Relaxed structures: MgAl2O4

In MgAl2O4, a fraction x of the Al atoms was replaced by Ga. Every composition used one cell of 14 atoms with 4 of these sites, and the atoms and the lattice relaxed.

MgAl2O4 (Fd-3m), relaxed in AM05 (VASP):
{"group": "Fd-3m", "origin": 2, "cell": {"a": 8.112}, "sites": [["Al", "16d", 0, 0, 0.5], ["Mg", "8a", 0.125, 0.125, 0.125], ["O", "32e", 0.0136, 0.0136, 0.7364]]}

MgAl2O4 (Fd-3m), relaxed in BEEF-vdW (VASP):
{"group": "Fd-3m", "origin": 2, "cell": {"a": 8.174}, "sites": [["Al", "16d", 0, 0, 0.5], ["Mg", "8a", 0.125, 0.125, 0.125], ["O", "32e", 0.0136, 0.0136, 0.7364]]}

MgAl2O4 (Fd-3m), relaxed in r2SCAN+D3(BJ)-ATM (our DFT code):
{"group": "Fd-3m", "origin": 2, "cell": {"a": 8.067}, "sites": [["Al", "16d", 0, 0, 0.5], ["Mg", "8a", 0.125, 0.125, 0.125], ["O", "32e", 0.0135, 0.0135, 0.7365]]}

MgAl2O4 (Fd-3m), relaxed in B1WC (VASP):
{"group": "Fd-3m", "origin": 2, "cell": {"a": 8.053}, "sites": [["Al", "16d", 0, 0, 0.5], ["Mg", "8a", 0.125, 0.125, 0.125], ["O", "32e", 0.0136, 0.0136, 0.7364]]}

Mg2Al3GaO8 (R-3m), relaxed in HSE06 (our DFT code):
{"group": "R-3m", "cell": {"a": 5.737, "c": 14.212}, "sites": [["Al", "9e", 0, 0.5, 0], ["Ga", "3b", 0, 0, 0.5], ["Mg", "6c", 0, 0, 0.1251], ["O", "6c", 0, 0, 0.2632], ["O", "18h", 0.0316, 0.5158, 0.2575]]}

MgAlGaO4 (Imma), relaxed in AM05 (VASP):
{"group": "Imma", "cell": {"a": 5.785, "b": 5.861, "c": 8.261}, "sites": [["Al", "4d", 0.25, 0.25, 0.75], ["Ga", "4a", 0, 0, 0], ["Mg", "4e", 0, 0.25, 0.3744], ["O", "8h", 0, 0.0297, 0.7579], ["O", "8i", 0.2307, 0.25, 0.9826]]}

MgAlGaO4 (Imma), relaxed in BEEF-vdW (VASP):
{"group": "Imma", "cell": {"a": 5.839, "b": 5.919, "c": 8.343}, "sites": [["Al", "4d", 0.25, 0.25, 0.75], ["Ga", "4a", 0, 0, 0], ["Mg", "4e", 0, 0.25, 0.3747], ["O", "8h", 0, 0.03, 0.7574], ["O", "8i", 0.2315, 0.25, 0.982]]}

MgAlGaO4 (Imma), relaxed in r2SCAN+D3(BJ)-ATM (our DFT code):
{"group": "Imma", "cell": {"a": 5.754, "b": 5.829, "c": 8.213}, "sites": [["Al", "4c", 0.25, 0.25, 0.25], ["Ga", "4a", 0, 0, 0], ["Mg", "4e", 0, 0.25, 0.6256], ["O", "8h", 0, 0.0296, 0.2419], ["O", "8i", 0.2307, 0.25, 0.0172]]}

MgAlGaO4 (Imma), relaxed in B1WC (VASP):
{"group": "Imma", "cell": {"a": 5.743, "b": 5.821, "c": 8.2}, "sites": [["Al", "4d", 0.25, 0.25, 0.75], ["Ga", "4a", 0, 0, 0], ["Mg", "4e", 0, 0.25, 0.3745], ["O", "8h", 0, 0.0298, 0.7581], ["O", "8i", 0.2305, 0.25, 0.9826]]}

Mg2AlGa3O8 (R-3m), relaxed in HSE06 (our DFT code):
{"group": "R-3m", "cell": {"a": 5.867, "c": 14.249}, "sites": [["Al", "3a", 0, 0, 0], ["Ga", "9d", 0, 0.5, 0.5], ["Mg", "6c", 0, 0, 0.3751], ["O", "6c", 0, 0, 0.2383], ["O", "18h", 0.0353, 0.5176, 0.7509]]}

MgGa2O4 (Fd-3m), relaxed in HSE06 (our DFT code):
{"group": "Fd-3m", "origin": 2, "cell": {"a": 8.337}, "sites": [["Ga", "16d", 0, 0, 0.5], ["Mg", "8a", 0.125, 0.125, 0.125], ["O", "32e", 0.0114, 0.0114, 0.7386]]}

MgGa2O4 (Fd-3m), relaxed in BEEF-vdW (VASP):
{"group": "Fd-3m", "origin": 2, "cell": {"a": 8.469}, "sites": [["Ga", "16d", 0, 0, 0.5], ["Mg", "8a", 0.125, 0.125, 0.125], ["O", "32e", 0.011, 0.011, 0.739]]}

MgGa2O4 (Fd-3m), relaxed in r2SCAN+D3(BJ)-ATM (our DFT code):
{"group": "Fd-3m", "origin": 2, "cell": {"a": 8.323}, "sites": [["Ga", "16d", 0, 0, 0.5], ["Mg", "8a", 0.125, 0.125, 0.125], ["O", "32e", 0.0112, 0.0112, 0.7388]]}
